Relaxed structures: LiBaBi

Films of LiBaBi with (11-20) faces were cut to different thicknesses. Each has the bulk's composition, and bare surfaces. The in-plane lattice was held at the bulk's, and all atoms relaxed.

LiBaBi (P63/mmc), relaxed in vdW-DF-cx (SIESTA):
{"group": "P6_3/mmc", "cell": {"a": 5.024, "c": 8.97}, "sites": [["Ba", "2a", 0, 0, 0], ["Bi", "2d", "1/3", "2/3", 0.75], ["Li", "2c", "1/3", "2/3", 0.25]]}

The (11-20) surface of LiBaBi (P63/mmc), 5.0 Å film, relaxed in HSE06 (our DFT code):
12
Lattice="9.2452 0 0 0 8.6544 0 0 0 15.4868" pbc="T T F"
Li 6.934 0.946 6.395
Li 2.311 7.708 6.395
Ba 0 4.327 6.635
Ba 4.623 4.327 6.635
Bi 2.311 1.713 6.841
Bi 6.934 6.941 6.841
Bi 6.934 2.614 8.646
Bi 2.311 6.041 8.646
Ba 0 0 8.852
Ba 4.623 0 8.852
Li 2.311 3.381 9.091
Li 6.934 5.273 9.091

The (11-20) surface of LiBaBi (P63/mmc), 5.0 Å film, relaxed in PBEsol (our DFT code):
12
Lattice="9.0112 0 0 0 8.6146 0 0 0 15.4868" pbc="T T F"
Li 6.758 0.967 6.364
Li 2.253 7.648 6.364
Ba 0 4.307 6.627
Ba 4.506 4.307 6.627
Bi 2.253 1.694 6.842
Bi 6.758 6.921 6.842
Bi 6.758 2.614 8.644
Bi 2.253 6.001 8.644
Ba 0 0 8.86
Ba 4.506 0 8.86
Li 2.253 3.341 9.123
Li 6.758 5.274 9.123

The (11-20) surface of LiBaBi (P63/mmc), 5.0 Å film, relaxed in r2SCAN (our DFT code):
12
Lattice="9.2759 0 0 0 8.6802 0 0 0 15.4868" pbc="T T F"
Li 6.957 0.935 6.382
Li 2.319 7.745 6.382
Ba 0 4.34 6.626
Ba 4.638 4.34 6.626
Bi 2.319 1.724 6.855
Bi 6.957 6.957 6.855
Bi 6.957 2.617 8.632
Bi 2.319 6.064 8.632
Ba 0 0 8.861
Ba 4.638 0 8.861
Li 2.319 3.405 9.105
Li 6.957 5.275 9.105

The (11-20) surface of LiBaBi (P63/mmc), 5.0 Å film, relaxed in vdW-DF-cx (SIESTA):
12
Lattice="8.9703 0 0 0 8.7026 0 0 0 15.4868" pbc="T T F"
Li 6.728 1.064 6.301
Li 2.243 7.639 6.301
Bi 2.243 1.687 6.742
Ba 0 4.351 6.682
Ba 4.485 4.351 6.682
Bi 6.728 7.016 6.742
Bi 6.728 2.664 8.745
Bi 2.243 6.038 8.745
Ba 0 0 8.805
Ba 4.485 0 8.805
Li 2.243 3.287 9.186
Li 6.728 5.415 9.186

The (11-20) surface of LiBaBi (P63/mmc), 7.5 Å film, relaxed in HSE06 (our DFT code):
18
Lattice="9.2452 0 0 0 8.6544 0 0 0 17.9736" pbc="T T F"
Li 6.934 0.949 6.485
Bi 2.311 1.72 6.481
Bi 6.934 6.934 6.481
Li 2.311 7.705 6.485
Ba 0 4.327 6.652
Ba 4.623 4.327 6.652
Ba 0 0 8.987
Ba 4.623 0 8.987
Bi 6.934 2.799 8.987
Li 2.311 2.875 8.987
Li 6.934 5.78 8.987
Bi 2.311 5.856 8.987
Ba 0 4.327 11.322
Ba 4.623 4.327 11.322
Li 6.934 0.949 11.489
Bi 2.311 1.72 11.492
Bi 6.934 6.934 11.492
Li 2.311 7.705 11.489

The (11-20) surface of LiBaBi (P63/mmc), 7.5 Å film, relaxed in PBEsol (our DFT code):
18
Lattice="9.0112 0 0 0 8.6146 0 0 0 17.9736" pbc="T T F"
Li 6.758 1 6.444
Li 2.253 7.614 6.444
Bi 2.253 1.686 6.497
Bi 6.758 6.929 6.497
Ba 0 4.307 6.637
Ba 4.506 4.307 6.637
Ba 0 0 8.987
Ba 4.506 0 8.987
Bi 6.758 2.803 8.987
Li 2.253 2.878 8.987
Li 6.758 5.736 8.987
Bi 2.253 5.811 8.987
Ba 0 4.307 11.337
Ba 4.506 4.307 11.337
Li 6.758 1 11.529
Bi 2.253 1.686 11.476
Bi 6.758 6.929 11.476
Li 2.253 7.614 11.529

The (11-20) surface of LiBaBi (P63/mmc), 7.5 Å film, relaxed in r2SCAN (our DFT code):
18
Lattice="9.2759 0 0 0 8.6802 0 0 0 17.9736" pbc="T T F"
Li 6.957 0.946 6.454
Bi 2.319 1.728 6.487
Bi 6.957 6.952 6.487
Li 2.319 7.734 6.454
Ba 0 4.34 6.646
Ba 4.638 4.34 6.646
Ba 0 0 8.987
Ba 4.638 0 8.987
Bi 6.957 2.805 8.987
Li 2.319 2.894 8.987
Li 6.957 5.787 8.987
Bi 2.319 5.875 8.987
Ba 0 4.34 11.328
Ba 4.638 4.34 11.328
Li 6.957 0.946 11.519
Bi 2.319 1.728 11.487
Bi 6.957 6.952 11.487
Li 2.319 7.734 11.519

The (11-20) surface of LiBaBi (P63/mmc), 7.5 Å film, relaxed in vdW-DF-cx (SIESTA):
18
Lattice="8.9703 0 0 0 8.7026 0 0 0 17.9736" pbc="T T F"
Li 6.728 1.038 6.33
Li 2.243 7.665 6.33
Bi 2.243 1.704 6.437
Bi 6.728 6.998 6.437
Ba 0 4.351 6.647
Ba 4.485 4.351 6.647
Ba 0 0 8.987
Ba 4.485 0 8.987
Bi 6.728 2.837 8.987
Li 2.243 2.854 8.987
Li 6.728 5.848 8.987
Bi 2.243 5.865 8.987
Ba 0 4.351 11.326
Ba 4.485 4.351 11.326
Bi 2.243 1.704 11.537
Bi 6.728 6.998 11.537
Li 6.728 1.038 11.644
Li 2.243 7.665 11.644

The (11-20) surface of LiBaBi (P63/mmc), 9.9 Å film, relaxed in HSE06 (our DFT code):
24
Lattice="9.2452 0 0 0 8.6544 0 0 0 20.4605" pbc="T T F"
Li 6.934 1.009 6.466
Li 2.311 7.645 6.466
Bi 2.311 1.677 6.613
Ba 0 4.327 6.64
Ba 4.623 4.327 6.64
Bi 6.934 6.978 6.613
Bi 6.934 2.814 8.837
Bi 2.311 5.84 8.837
Ba 0 0 8.909
Ba 4.623 0 8.909
Li 2.311 2.936 9.093
Li 6.934 5.718 9.093
Li 6.934 1.391 11.368
Li 2.311 7.263 11.368
Bi 2.311 1.513 11.624
Ba 0 4.327 11.551
Ba 4.623 4.327 11.551
Bi 6.934 7.141 11.624
Ba 0 0 13.82
Ba 4.623 0 13.82
Bi 6.934 2.651 13.847
Bi 2.311 6.004 13.847
Li 2.311 3.318 13.994
Li 6.934 5.336 13.994

The (11-20) surface of LiBaBi (P63/mmc), 9.9 Å film, relaxed in PBEsol (our DFT code):
24
Lattice="9.0112 0 0 0 8.6146 0 0 0 20.4605" pbc="T T F"
Li 6.758 1.034 6.445
Li 2.253 7.581 6.445
Bi 2.253 1.659 6.63
Bi 6.758 6.955 6.63
Ba 0 4.307 6.652
Ba 4.506 4.307 6.652
Ba 0 0 8.914
Ba 4.506 0 8.914
Bi 6.758 2.814 8.852
Bi 2.253 5.801 8.852
Li 2.253 2.919 9.103
Li 6.758 5.696 9.103
Li 6.758 1.388 11.357
Li 2.253 7.226 11.357
Ba 0 4.307 11.547
Ba 4.506 4.307 11.547
Bi 2.253 1.493 11.608
Bi 6.758 7.121 11.608
Ba 0 0 13.809
Ba 4.506 0 13.809
Bi 6.758 2.648 13.831
Bi 2.253 5.967 13.831
Li 2.253 3.273 14.015
Li 6.758 5.341 14.015

The (11-20) surface of LiBaBi (P63/mmc), 9.9 Å film, relaxed in r2SCAN (our DFT code):
24
Lattice="9.2759 0 0 0 8.6802 0 0 0 20.4605" pbc="T T F"
Li 6.957 1.008 6.442
Li 2.319 7.673 6.442
Bi 2.319 1.683 6.613
Ba 0 4.34 6.63
Ba 4.638 4.34 6.63
Bi 6.957 6.997 6.613
Bi 6.957 2.821 8.833
Bi 2.319 5.859 8.833
Ba 0 0 8.904
Ba 4.638 0 8.904
Li 2.319 2.949 9.093
Li 6.957 5.732 9.093
Li 6.957 1.392 11.368
Li 2.319 7.289 11.368
Bi 2.319 1.519 11.628
Ba 0 4.34 11.557
Ba 4.638 4.34 11.557
Bi 6.957 7.161 11.628
Ba 0 0 13.83
Ba 4.638 0 13.83
Bi 6.957 2.657 13.847
Bi 2.319 6.023 13.847
Li 2.319 3.333 14.018
Li 6.957 5.348 14.018

The (11-20) surface of LiBaBi (P63/mmc), 9.9 Å film, relaxed in vdW-DF-cx (SIESTA):
24
Lattice="8.9703 0 0 0 8.7026 0 0 0 20.4605" pbc="T T F"
Li 6.728 1.075 6.314
Li 2.243 7.628 6.314
Bi 2.243 1.675 6.546
Bi 6.728 7.028 6.546
Ba 0 4.351 6.649
Ba 4.485 4.351 6.649
Ba 0 0 8.877
Ba 4.485 0 8.877
Bi 6.728 2.85 8.86
Bi 2.243 5.853 8.86
Li 2.243 2.927 9.077
Li 6.728 5.775 9.077
Li 6.728 1.424 11.383
Li 2.243 7.279 11.383
Bi 2.243 1.501 11.601
Ba 0 4.351 11.584
Ba 4.485 4.351 11.584
Bi 6.728 7.201 11.601
Ba 0 0 13.811
Ba 4.485 0 13.811
Bi 6.728 2.676 13.914
Bi 2.243 6.026 13.914
Li 2.243 3.276 14.146
Li 6.728 5.426 14.146

The (11-20) surface of LiBaBi (P63/mmc), 12.4 Å film, relaxed in HSE06 (our DFT code):
30
Lattice="9.2452 0 0 0 8.6544 0 0 0 22.9473" pbc="T T F"
Li 6.934 0.997 6.466
Bi 2.311 1.687 6.53
Bi 6.934 6.968 6.53
Li 2.311 7.658 6.466
Ba 0 4.327 6.638
Ba 4.623 4.327 6.638
Ba 0 0 8.92
Ba 4.623 0 8.92
Bi 6.934 2.837 8.905
Bi 2.311 5.818 8.905
Li 2.311 2.886 9.024
Li 6.934 5.768 9.024
Li 6.934 1.36 11.474
Bi 2.311 1.48 11.474
Ba 0 4.327 11.474
Ba 4.623 4.327 11.474
Bi 6.934 7.174 11.474
Li 2.311 7.295 11.474
Li 2.311 2.886 13.923
Li 6.934 5.768 13.923
Ba 0 0 14.027
Ba 4.623 0 14.027
Bi 6.934 2.837 14.042
Bi 2.311 5.818 14.042
Ba 0 4.327 16.309
Ba 4.623 4.327 16.309
Bi 2.311 1.687 16.417
Bi 6.934 6.968 16.417
Li 6.934 0.997 16.481
Li 2.311 7.658 16.481

The (11-20) surface of LiBaBi (P63/mmc), 12.4 Å film, relaxed in PBEsol (our DFT code):
30
Lattice="9.0112 0 0 0 8.6146 0 0 0 22.9473" pbc="T T F"
Li 6.758 1.021 6.446
Li 2.253 7.593 6.446
Bi 2.253 1.67 6.56
Bi 6.758 6.945 6.56
Ba 0 4.307 6.658
Ba 4.506 4.307 6.658
Ba 0 0 8.93
Ba 4.506 0 8.93
Bi 6.758 2.833 8.92
Bi 2.253 5.782 8.92
Li 2.253 2.877 9.045
Li 6.758 5.738 9.045
Li 6.758 1.366 11.474
Bi 2.253 1.464 11.474
Ba 0 4.307 11.474
Ba 4.506 4.307 11.474
Li 2.253 7.249 11.474
Bi 6.758 7.151 11.474
Li 2.253 2.877 13.903
Li 6.758 5.738 13.903
Ba 0 0 14.018
Ba 4.506 0 14.018
Bi 6.758 2.833 14.028
Bi 2.253 5.782 14.028
Ba 0 4.307 16.289
Ba 4.506 4.307 16.289
Bi 2.253 1.67 16.388
Bi 6.758 6.945 16.388
Li 6.758 1.021 16.502
Li 2.253 7.593 16.502

The (11-20) surface of LiBaBi (P63/mmc), 12.4 Å film, relaxed in r2SCAN (our DFT code):
30
Lattice="9.2759 0 0 0 8.6802 0 0 0 22.9473" pbc="T T F"
Li 6.957 0.994 6.433
Li 2.319 7.686 6.433
Bi 2.319 1.694 6.527
Bi 6.957 6.986 6.527
Ba 0 4.34 6.625
Ba 4.638 4.34 6.625
Ba 0 0 8.911
Ba 4.638 0 8.911
Bi 6.957 2.844 8.898
Bi 2.319 5.836 8.898
Li 2.319 2.899 9.022
Li 6.957 5.782 9.022
Li 6.957 1.363 11.474
Bi 2.319 1.485 11.474
Ba 0 4.34 11.474
Ba 4.638 4.34 11.474
Bi 6.957 7.195 11.474
Li 2.319 7.318 11.474
Li 2.319 2.899 13.926
Li 6.957 5.782 13.926
Ba 0 0 14.036
Ba 4.638 0 14.036
Bi 6.957 2.844 14.05
Bi 2.319 5.836 14.05
Ba 0 4.34 16.322
Ba 4.638 4.34 16.322
Bi 2.319 1.694 16.42
Bi 6.957 6.986 16.42
Li 6.957 0.994 16.515
Li 2.319 7.686 16.515

The (11-20) surface of LiBaBi (P63/mmc), 12.4 Å film, relaxed in vdW-DF-cx (SIESTA):
30
Lattice="8.9703 0 0 0 8.7026 0 0 0 22.9473" pbc="T T F"
Li 6.728 1.056 6.297
Li 2.243 7.646 6.297
Bi 2.243 1.69 6.466
Bi 6.728 7.012 6.466
Ba 0 4.351 6.644
Ba 4.485 4.351 6.644
Ba 0 0 8.885
Ba 4.485 0 8.885
Bi 6.728 2.868 8.909
Bi 2.243 5.834 8.909
Li 2.243 2.876 9.011
Li 6.728 5.827 9.011
Li 6.728 1.381 11.474
Bi 2.243 1.473 11.474
Ba 0 4.351 11.474
Ba 4.485 4.351 11.474
Bi 6.728 7.23 11.474
Li 2.243 7.322 11.474
Li 2.243 2.876 13.936
Li 6.728 5.827 13.936
Bi 6.728 2.868 14.039
Bi 2.243 5.834 14.039
Ba 0 0 14.062
Ba 4.485 0 14.062
Ba 0 4.351 16.303
Ba 4.485 4.351 16.303
Bi 2.243 1.69 16.481
Bi 6.728 7.012 16.481
Li 6.728 1.056 16.65
Li 2.243 7.646 16.65
